Relaxed structures from a DFT study of P on Zn's site in ZnTe (F-43m)

They can include metastable forms and reference structures, such as a clean host or a free molecule. Learned potentials proposed many of the starting structures, and made any amorphous part.

A periodic cell (PTe27Zn26, charge -1, net moment 2 μB), relaxed in HSE06:
54
Lattice="9.1221 0 -9.1221 0 9.1221 -9.1221 9.1221 9.1221 0" pbc="T T T"
Te 10.487 10.526 -16.884
Te 13.631 13.644 -16.732
Te 16.443 16.681 -16.451
Zn 12.083 9.232 -15.285
Zn 15.172 12.175 -15.182
Zn 9.06 6.093 -15.133
Te 10.622 7.649 -13.699
Te 13.681 10.596 -13.687
Te 7.598 10.741 -13.656
Te 10.632 13.641 -13.734
Te 13.659 16.731 -13.703
Te 16.716 13.626 -13.628
Zn 12.13 6.136 -12.158
Zn 9.1 9.165 -12.171
Zn 12.184 12.173 -12.193
Zn 15.192 15.21 -12.171
Zn 15.285 9.239 -12.078
Zn 18.14 12.072 -12.035
Te 10.923 16.676 -10.92
Te 10.619 4.559 -10.662
Te 7.587 7.621 -10.655
Te 13.671 7.645 -10.649
Te 4.592 10.745 -10.643
Te 10.627 10.681 -10.648
Te 13.739 13.621 -10.648
Te 7.643 13.826 -10.602
Te 16.921 10.419 -10.443
Zn 3.116 6.088 -9.179
Zn 15.33 12.068 -9.221
Zn 12.058 3.009 -9.078
Zn 9.108 6.084 -9.135
Zn 15.125 6.121 -9.072
Zn 6.073 9.165 -9.14
Zn 12.155 9.162 -9.12
Zn 9.122 12.226 -9.12
P 9.483 16.907 -8.764
Te 7.583 4.558 -7.624
Te 4.55 7.648 -7.618
Te 10.624 7.621 -7.619
Te 7.597 10.681 -7.612
Te 13.649 10.731 -7.627
Te 10.618 13.783 -7.625
Zn 9.166 3.003 -6.187
Zn 3.007 3.145 -6.114
Zn 6.09 6.134 -6.109
Zn 12.136 6.085 -6.105
Zn 9.125 9.162 -6.085
Zn 5.955 0.185 -5.974
Te 4.555 4.626 -4.566
Te 7.595 7.646 -4.568
Te 10.616 10.733 -4.59
Zn 3.15 0.191 -3.161
Zn 9.175 6.121 -3.117
Zn 6.125 3.19 -2.999

A periodic cell (PTe27Zn26, charge -2, net moment 1 μB), relaxed in HSE06:
54
Lattice="9.1221 0 -9.1221 0 9.1221 -9.1221 9.1221 9.1221 0" pbc="T T T"
Zn 12.018 12.105 -18.05
Te 10.417 10.429 -16.875
Te 13.662 13.664 -16.85
Te 15.964 16.306 -15.986
Zn 12.103 9.259 -15.265
Zn 9.154 12.077 -15.311
Zn 12.227 15.121 -15.265
Zn 15.164 12.323 -15.189
Te 10.657 13.594 -13.771
Te 10.657 7.629 -13.724
Te 13.7 10.658 -13.738
Te 16.832 13.671 -13.702
Te 7.576 10.725 -13.622
Te 13.548 16.703 -13.573
Zn 9.191 15.14 -12.268
Zn 15.252 15.126 -12.257
Zn 9.087 9.107 -12.197
Zn 12.168 12.126 -12.194
Zn 12.137 6.057 -12.146
Zn 15.237 9.273 -12.138
Zn 18.03 12.116 -12.052
Te 7.572 7.581 -10.668
Te 13.711 7.64 -10.679
Te 10.635 10.605 -10.653
Te 13.751 13.597 -10.693
Te 7.643 13.72 -10.663
Te 10.737 16.637 -10.741
Te 10.62 4.508 -10.643
Te 4.522 10.697 -10.585
Te 16.841 10.45 -10.459
Zn 9.135 6.082 -9.152
Zn 15.29 12.09 -9.185
Zn 12.268 15.138 -9.205
Zn 6.089 9.148 -9.137
Zn 12.185 9.11 -9.1
Zn 9.125 12.166 -9.134
P 8.905 16.812 -8.895
Te 10.668 13.707 -7.659
Te 7.593 4.56 -7.614
Te 4.539 7.621 -7.626
Te 10.647 7.584 -7.594
Te 7.584 10.676 -7.596
Te 13.614 10.727 -7.597
Zn 0.302 6.747 -6.755
Zn 6.098 6.14 -6.105
Zn 9.129 9.15 -6.098
Zn 2.97 3.098 -6.043
Zn 5.884 0.215 -5.899
Te 4.562 4.595 -4.573
Te 7.614 7.623 -4.549
Te 10.576 10.695 -4.531
Zn 3.009 0.117 -3.015
Zn 6.035 3.109 -2.971
Zn 6.758 6.796 -0.325

A periodic cell (PTe27Zn26, charge -3), relaxed in HSE06:
54
Lattice="9.1221 0 -9.1221 0 9.1221 -9.1221 9.1221 9.1221 0" pbc="T T T"
Zn 12.075 12.129 -18.062
Te 10.45 10.492 -16.913
Te 13.723 13.698 -16.878
Te 15.736 16.457 -15.828
Zn 12.081 9.254 -15.307
Zn 9.223 12.131 -15.329
Zn 12.289 15.166 -15.265
Zn 15.185 12.286 -15.238
Te 10.638 7.581 -13.804
Te 13.726 10.63 -13.761
Te 10.698 13.649 -13.759
Te 16.849 13.716 -13.798
Te 7.639 10.769 -13.641
Te 13.472 16.772 -13.507
Zn 9.124 9.084 -12.26
Zn 15.25 15.191 -12.334
Zn 12.151 6.127 -12.164
Zn 12.212 12.134 -12.224
Zn 9.248 15.179 -12.185
Zn 15.287 9.27 -12.121
Zn 18.057 12.156 -12.131
Te 10.653 4.53 -10.678
Te 7.593 7.593 -10.704
Te 13.792 7.598 -10.669
Te 10.7 10.558 -10.707
Te 7.679 13.601 -10.725
Te 13.76 13.656 -10.733
Te 4.499 10.665 -10.618
Te 16.891 10.52 -10.5
Te 10.512 16.716 -10.503
Zn 12.2 15.177 -9.254
Zn 9.168 6.099 -9.184
Zn 6.075 9.138 -9.165
Zn 9.18 12.101 -9.178
Zn 15.323 12.146 -9.241
Zn 12.263 9.089 -9.123
P 8.507 16.859 -8.467
Te 13.642 10.779 -7.652
Te 10.728 13.604 -7.692
Te 7.624 4.591 -7.632
Te 4.541 7.603 -7.645
Te 10.683 7.598 -7.615
Te 7.609 10.638 -7.627
Zn 9.252 15.553 -6.698
Zn 6.11 6.146 -6.11
Zn 9.152 9.141 -6.089
Zn 3.004 3.062 -6.043
Zn 5.801 0.376 -5.809
Te 4.57 4.595 -4.579
Te 7.643 7.606 -4.545
Te 10.61 10.668 -4.519
Zn 6.027 3.062 -3.004
Zn 11.966 9.11 -2.856
Zn 6.768 6.541 -0.245

A periodic cell (PTe27Zn26, charge -1), relaxed in HSE06:
54
Lattice="9.1221 0 -9.1221 0 9.1221 -9.1221 9.1221 9.1221 0" pbc="T T T"
Te 10.562 10.434 -16.818
Te 13.603 13.603 -16.767
Te 16.497 16.708 -16.452
Zn 9.097 6.133 -15.175
Zn 12.17 9.134 -15.198
Zn 15.172 12.18 -15.19
Te 10.595 13.598 -13.763
Te 10.64 7.62 -13.662
Te 13.702 10.61 -13.661
Te 7.56 10.679 -13.654
Te 16.711 13.663 -13.672
Te 13.633 16.69 -13.726
Zn 9.108 9.147 -12.162
Zn 12.175 12.181 -12.191
Zn 15.176 15.198 -12.184
Zn 12.161 6.122 -12.128
Zn 15.305 9.245 -12.053
Zn 18.09 12.115 -12.083
Te 10.938 16.701 -10.873
Te 10.601 4.551 -10.674
Te 7.581 7.604 -10.663
Te 4.597 10.685 -10.68
Te 10.625 10.673 -10.651
Te 13.694 7.644 -10.633
Te 13.692 13.661 -10.648
Te 7.631 13.802 -10.613
Te 16.893 10.522 -10.462
Zn 15.275 12.114 -9.267
Zn 3.071 6.132 -9.131
Zn 9.109 6.086 -9.133
Zn 6.086 9.148 -9.133
Zn 12.157 9.16 -9.119
Zn 9.122 12.215 -9.123
Zn 15.157 6.133 -9.049
P 0.473 8.266 -8.676
Te 7.572 4.549 -7.639
Te 4.589 7.62 -7.599
Te 10.618 7.619 -7.62
Te 7.595 10.676 -7.615
Te 13.65 10.733 -7.638
Te 10.614 13.77 -7.625
Zn 9.059 2.954 -6.186
Zn 3.001 3.13 -6.119
Zn 12.113 6.046 -6.126
Zn 6.122 6.12 -6.077
Zn 9.123 9.162 -6.08
Zn 5.923 0.128 -6.011
Te 4.553 4.615 -4.568
Te 10.601 10.739 -4.588
Te 7.612 7.645 -4.542
Zn 3.116 0.146 -3.196
Zn 9.197 6.132 -3.083
Zn 6.114 3.169 -3.014
Zn 2.942 2.965 -0.065

A periodic cell (PTe27Zn26, charge +1), relaxed in DD-RSH-CAM:
54
Lattice="9.1221 0 -9.1221 0 9.1221 -9.1221 9.1221 9.1221 0" pbc="T T T"
Zn 15.165 15.189 -18.2
Te 10.527 10.555 -16.826
Te 13.635 13.618 -16.712
Te 16.561 16.727 -16.539
Zn 9.095 6.058 -15.153
Te 10.613 7.589 -13.662
Te 13.663 10.594 -13.684
Te 10.634 13.621 -13.71
Te 13.673 16.646 -13.674
Te 7.581 10.649 -13.631
Te 16.7 13.626 -13.647
Zn 12.175 6.098 -12.16
Zn 12.156 12.137 -12.161
Zn 9.148 15.196 -12.179
Zn 6.095 6.066 -12.131
Zn 9.117 9.128 -12.135
Te 10.813 16.733 -10.781
Te 10.636 4.582 -10.637
Te 7.595 7.597 -10.634
Te 13.676 7.596 -10.608
Te 10.632 10.643 -10.628
Te 16.785 10.619 -10.561
Te 4.601 10.652 -10.648
Te 13.701 13.629 -10.647
Te 7.623 13.736 -10.604
Zn 3.076 6.062 -9.128
Zn 9.119 6.106 -9.113
Zn 6.097 9.131 -9.113
Zn 12.142 9.127 -9.112
Zn 9.118 12.17 -9.113
P 9.084 18.084 -9.143
Zn 6.059 3.051 -9.038
Te 7.596 4.584 -7.593
Te 4.57 7.594 -7.614
Te 10.639 7.597 -7.591
Te 7.602 10.646 -7.597
Te 13.637 10.65 -7.581
Te 10.613 13.728 -7.615
Zn 9.038 3.028 -6.074
Zn 3.017 3.104 -6.092
Zn 6.074 6.101 -6.055
Zn 12.134 6.058 -6.091
Zn 3.017 9.053 -6.089
Zn 9.12 9.13 -6.089
Zn 6.065 12.134 -6.071
Zn 5.967 0.079 -5.962
Te 4.559 4.569 -4.553
Te 7.623 7.601 -4.552
Te 10.65 10.651 -4.592
Zn 3.144 0.082 -3.136
Zn 0.065 3.047 -3.047
Zn 6.103 3.112 -3.008
Zn 6.083 9.075 -3.022
Zn 3.032 3.028 -0.071

A periodic cell (PTe27Zn26, net moment 1 μB), relaxed in DD-RSH-CAM:
54
Lattice="9.1221 0 -9.1221 0 9.1221 -9.1221 9.1221 9.1221 0" pbc="T T T"
Zn 12.071 12.066 -18.162
Zn 15.149 15.198 -18.168
Te 10.444 10.442 -16.908
Te 13.63 13.616 -16.708
Te 16.533 16.719 -16.521
Zn 12.067 9.177 -15.285
Zn 9.193 12.068 -15.279
Zn 15.193 12.159 -15.175
Zn 12.167 15.189 -15.182
Zn 9.105 6.103 -15.14
Te 10.644 7.625 -13.663
Te 13.643 10.607 -13.708
Te 10.64 13.62 -13.716
Te 7.626 10.711 -13.623
Te 16.736 13.635 -13.631
Te 13.707 16.683 -13.648
Zn 15.177 9.126 -12.17
Zn 12.176 12.16 -12.159
Zn 9.186 15.205 -12.191
Zn 6.118 6.07 -12.114
Zn 12.161 6.113 -12.133
Zn 9.123 9.143 -12.137
Zn 6.127 12.262 -12.102
Te 10.84 16.715 -10.806
Te 10.67 4.563 -10.596
Te 7.617 7.609 -10.612
Te 13.688 7.615 -10.604
Te 16.73 10.612 -10.608
Te 4.608 10.71 -10.603
Te 10.644 10.662 -10.615
Te 13.725 13.634 -10.617
Te 7.644 13.781 -10.583
Zn 3.099 6.098 -9.121
Zn 9.131 6.088 -9.096
Zn 6.092 9.143 -9.103
Zn 12.157 9.141 -9.095
Zn 9.13 12.197 -9.098
Zn 6.106 3.048 -9.028
Te 7.633 4.566 -7.553
Te 4.571 7.623 -7.58
Te 10.654 7.602 -7.573
Te 7.616 10.661 -7.583
Te 13.655 10.67 -7.56
Te 10.63 13.76 -7.601
Zn 3.028 3.126 -6.073
Zn 6.097 6.113 -6.058
Zn 9.135 9.142 -6.067
Zn 6.015 0.122 -5.932
Te 10.669 10.666 -4.565
Te 4.571 4.597 -4.532
Te 7.626 7.617 -4.534
Zn 3.177 0.115 -3.087
Zn 0.071 3.042 -2.996
P 8.696 8.546 -0.403

A periodic cell (PTe27Zn26, charge -1, net moment 2 μB), relaxed in DD-RSH-CAM:
54
Lattice="9.1221 0 -9.1221 0 9.1221 -9.1221 9.1221 9.1221 0" pbc="T T T"
Te 10.467 10.493 -16.905
Te 13.62 13.637 -16.732
Te 16.434 16.697 -16.438
Zn 12.08 9.235 -15.288
Zn 15.172 12.178 -15.183
Zn 9.052 6.087 -15.131
Te 10.619 7.649 -13.704
Te 13.682 10.604 -13.684
Te 10.633 13.634 -13.745
Te 13.659 16.735 -13.703
Te 7.603 10.751 -13.646
Te 16.716 13.613 -13.61
Zn 12.131 6.138 -12.164
Zn 9.101 9.162 -12.171
Zn 12.182 12.176 -12.193
Zn 15.189 15.211 -12.174
Zn 15.29 9.239 -12.073
Zn 18.139 12.054 -12.017
Te 10.936 16.693 -10.928
Te 10.62 4.567 -10.666
Te 7.585 7.62 -10.657
Te 13.671 7.644 -10.649
Te 10.627 10.682 -10.647
Te 4.603 10.755 -10.637
Te 13.757 13.608 -10.649
Te 7.647 13.839 -10.595
Te 16.945 10.379 -10.419
Zn 3.119 6.082 -9.188
Zn 15.349 12.051 -9.221
Zn 12.044 2.999 -9.078
Zn 9.107 6.085 -9.136
Zn 15.122 6.123 -9.065
Zn 6.074 9.162 -9.139
Zn 12.153 9.159 -9.12
Zn 9.123 12.226 -9.12
P 9.469 16.89 -8.778
Te 7.579 4.565 -7.622
Te 4.544 7.647 -7.621
Te 10.624 7.62 -7.618
Te 7.598 10.683 -7.614
Te 13.639 10.741 -7.632
Te 10.617 13.791 -7.627
Zn 9.167 2.994 -6.201
Zn 3.005 3.154 -6.115
Zn 6.084 6.137 -6.109
Zn 12.137 6.087 -6.104
Zn 9.125 9.159 -6.087
Zn 5.945 0.209 -5.963
Te 4.555 4.627 -4.566
Te 7.597 7.644 -4.568
Te 10.611 10.742 -4.6
Zn 3.161 0.215 -3.17
Zn 9.182 6.123 -3.118
Zn 6.13 3.201 -2.994

A periodic cell (PTe27Zn26, charge -2, net moment 1 μB), relaxed in DD-RSH-CAM:
54
Lattice="9.1221 0 -9.1221 0 9.1221 -9.1221 9.1221 9.1221 0" pbc="T T T"
Zn 12.009 12.095 -18.04
Te 10.39 10.395 -16.902
Te 13.678 13.679 -16.888
Te 15.96 16.326 -15.981
Zn 12.096 9.268 -15.269
Zn 9.158 12.066 -15.325
Zn 12.245 15.12 -15.277
Zn 15.174 12.347 -15.201
Te 10.665 13.591 -13.786
Te 10.666 7.63 -13.711
Te 13.71 10.674 -13.75
Te 16.87 13.686 -13.719
Te 7.583 10.735 -13.617
Te 13.537 16.705 -13.563
Zn 9.197 15.138 -12.267
Zn 15.263 15.126 -12.276
Zn 9.084 9.103 -12.194
Zn 12.167 12.125 -12.193
Zn 12.134 6.047 -12.144
Zn 15.24 9.283 -12.133
Zn 18.019 12.105 -12.043
Te 7.566 7.579 -10.666
Te 13.697 7.641 -10.688
Te 10.633 10.604 -10.651
Te 13.765 13.594 -10.703
Te 7.644 13.718 -10.66
Te 10.726 16.651 -10.729
Te 10.62 4.497 -10.643
Te 4.522 10.704 -10.578
Te 16.866 10.417 -10.432
Zn 9.137 6.081 -9.154
Zn 15.303 12.08 -9.19
Zn 12.268 15.136 -9.21
Zn 6.086 9.146 -9.135
Zn 12.182 9.106 -9.097
Zn 9.121 12.16 -9.13
P 8.902 16.801 -8.89
Te 10.668 13.703 -7.66
Te 7.593 4.564 -7.614
Te 4.531 7.623 -7.622
Te 10.646 7.582 -7.588
Te 7.579 10.673 -7.59
Te 13.61 10.737 -7.604
Zn 0.301 6.736 -6.733
Zn 6.098 6.145 -6.105
Zn 9.127 9.147 -6.093
Zn 2.968 3.099 -6.04
Zn 5.87 0.232 -5.885
Te 4.566 4.596 -4.577
Te 7.611 7.625 -4.54
Te 10.57 10.701 -4.529
Zn 3.002 0.13 -3.007
Zn 6.032 3.111 -2.969
Zn 6.736 6.789 -0.325

A periodic cell (PTe27Zn26, charge -3), relaxed in DD-RSH-CAM:
54
Lattice="9.1221 0 -9.1221 0 9.1221 -9.1221 9.1221 9.1221 0" pbc="T T T"
Zn 12.069 12.122 -18.058
Te 10.426 10.468 -16.94
Te 13.74 13.709 -16.912
Te 15.727 16.476 -15.814
Zn 12.072 9.259 -15.315
Zn 9.23 12.125 -15.343
Zn 12.312 15.169 -15.277
Zn 15.19 12.299 -15.248
Te 10.639 7.576 -13.806
Te 13.732 10.635 -13.769
Te 10.71 13.651 -13.773
Te 16.874 13.721 -13.811
Te 7.652 10.779 -13.638
Te 13.455 16.779 -13.492
Zn 15.259 15.195 -12.357
Zn 9.123 9.077 -12.262
Zn 12.149 6.127 -12.164
Zn 12.212 12.133 -12.224
Zn 9.256 15.18 -12.185
Zn 15.293 9.277 -12.113
Zn 18.051 12.146 -12.123
Te 10.655 4.525 -10.68
Te 7.589 7.592 -10.704
Te 13.791 7.595 -10.671
Te 10.703 10.549 -10.708
Te 7.683 13.597 -10.727
Te 13.774 13.658 -10.744
Te 4.499 10.668 -10.618
Te 16.918 10.493 -10.474
Te 10.487 16.726 -10.476
Zn 12.202 15.179 -9.261
Zn 6.749 15.642 -9.347
Zn 9.169 6.098 -9.186
Zn 6.072 9.136 -9.164
Zn 9.181 12.094 -9.177
Zn 15.338 12.141 -9.248
Zn 12.266 9.082 -9.12
P 8.497 16.867 -8.461
Te 13.642 10.79 -7.663
Te 10.73 13.604 -7.695
Te 7.623 4.596 -7.631
Te 4.536 7.605 -7.642
Te 10.682 7.596 -7.61
Te 7.607 10.636 -7.624
Zn 9.235 15.539 -6.686
Zn 6.11 6.15 -6.109
Zn 9.15 9.139 -6.085
Zn 3.005 3.063 -6.039
Zn 5.779 0.398 -5.784
Te 4.572 4.6 -4.58
Te 7.641 7.606 -4.537
Te 10.61 10.671 -4.519
Zn 6.023 3.062 -3.006
Zn 11.946 9.117 -2.836

A periodic cell (PTe27Zn26, charge -1), relaxed in DD-RSH-CAM:
54
Lattice="9.1221 0 -9.1221 0 9.1221 -9.1221 9.1221 9.1221 0" pbc="T T T"
Te 10.541 10.408 -16.839
Te 13.592 13.596 -16.773
Te 16.492 16.727 -16.439
Zn 9.096 6.134 -15.177
Zn 12.168 9.136 -15.2
Zn 15.17 12.185 -15.193
Te 10.589 13.591 -13.774
Te 10.638 7.622 -13.661
Te 13.707 10.618 -13.658
Te 16.708 13.662 -13.666
Te 13.627 16.687 -13.731
Te 7.56 10.683 -13.645
Zn 9.107 9.144 -12.159
Zn 12.172 12.185 -12.193
Zn 15.171 15.2 -12.187
Zn 12.164 6.121 -12.131
Zn 18.082 12.104 -12.073
Zn 15.315 9.25 -12.043
Te 10.951 16.719 -10.88
Te 10.601 4.557 -10.681
Te 7.579 7.599 -10.664
Te 4.608 10.691 -10.68
Te 10.625 10.674 -10.652
Te 13.694 7.643 -10.632
Te 13.696 13.659 -10.65
Te 7.641 13.818 -10.603
Te 16.927 10.488 -10.428
Zn 15.285 12.102 -9.275
Zn 3.07 6.134 -9.132
Zn 9.109 6.085 -9.133
Zn 6.088 9.145 -9.135
Zn 12.156 9.159 -9.119
Zn 9.121 12.211 -9.123
Zn 15.157 6.137 -9.04
P 0.483 8.221 -8.665
Te 7.565 4.554 -7.64
Te 4.591 7.622 -7.599
Te 10.62 7.619 -7.62
Te 7.594 10.676 -7.615
Te 13.641 10.744 -7.641
Te 10.609 13.775 -7.631
Zn 9.053 2.943 -6.198
Zn 2.998 3.138 -6.122
Zn 12.111 6.041 -6.128
Zn 6.121 6.119 -6.073
Zn 9.124 9.159 -6.082
Zn 5.908 0.148 -5.999
Te 4.554 4.611 -4.567
Te 10.597 10.75 -4.596
Te 7.613 7.646 -4.541
Zn 3.128 0.165 -3.211
Zn 9.206 6.137 -3.083
Zn 6.123 3.182 -3.006
Zn 2.929 2.954 -0.071

A periodic cell (PTe27Zn26, charge -3), relaxed in r2SCAN+rVV10:
54
Lattice="9.1221 0 -9.1221 0 9.1221 -9.1221 9.1221 9.1221 0" pbc="T T T"
Zn 12.081 12.138 -18.062
Te 10.469 10.507 -16.899
Te 13.729 13.696 -16.871
Te 15.737 16.472 -15.814
Zn 12.089 9.252 -15.303
Zn 12.287 15.169 -15.264
Zn 15.187 12.28 -15.236
Te 10.636 7.58 -13.811
Te 13.728 10.623 -13.761
Te 10.691 13.647 -13.76
Te 16.844 13.709 -13.798
Te 7.634 10.769 -13.645
Te 13.469 16.772 -13.501
Zn 9.125 9.09 -12.264
Zn 15.244 15.184 -12.329
Zn 12.148 6.135 -12.163
Zn 12.21 12.136 -12.229
Zn 9.245 15.173 -12.191
Zn 15.279 9.264 -12.123
Zn 18.058 12.157 -12.133
Te 10.654 4.527 -10.679
Te 7.596 7.591 -10.709
Te 13.795 7.594 -10.662
Te 10.701 10.562 -10.711
Te 7.678 13.602 -10.724
Te 13.75 13.65 -10.726
Te 4.501 10.668 -10.614
Te 16.874 10.531 -10.514
Te 10.533 16.708 -10.53
Zn 12.202 15.175 -9.252
Zn 6.756 15.645 -9.344
Zn 9.171 6.098 -9.185
Zn 6.078 9.136 -9.165
Zn 9.186 12.104 -9.183
Zn 15.316 12.151 -9.238
Zn 12.264 9.096 -9.125
P 8.511 16.839 -8.482
Te 10.729 13.605 -7.69
Te 7.623 4.589 -7.634
Te 4.542 7.601 -7.645
Te 10.685 7.599 -7.617
Te 7.611 10.642 -7.631
Te 13.645 10.777 -7.645
Zn 9.248 15.555 -6.705
Zn 9.218 3.013 -6.205
Zn 6.11 6.142 -6.107
Zn 9.149 9.144 -6.093
Zn 3.005 3.064 -6.049
Zn 5.791 0.379 -5.797
Te 4.566 4.594 -4.573
Te 7.643 7.605 -4.547
Te 10.608 10.668 -4.52
Zn 6.034 3.065 -3.002
Zn 11.972 9.123 -2.858
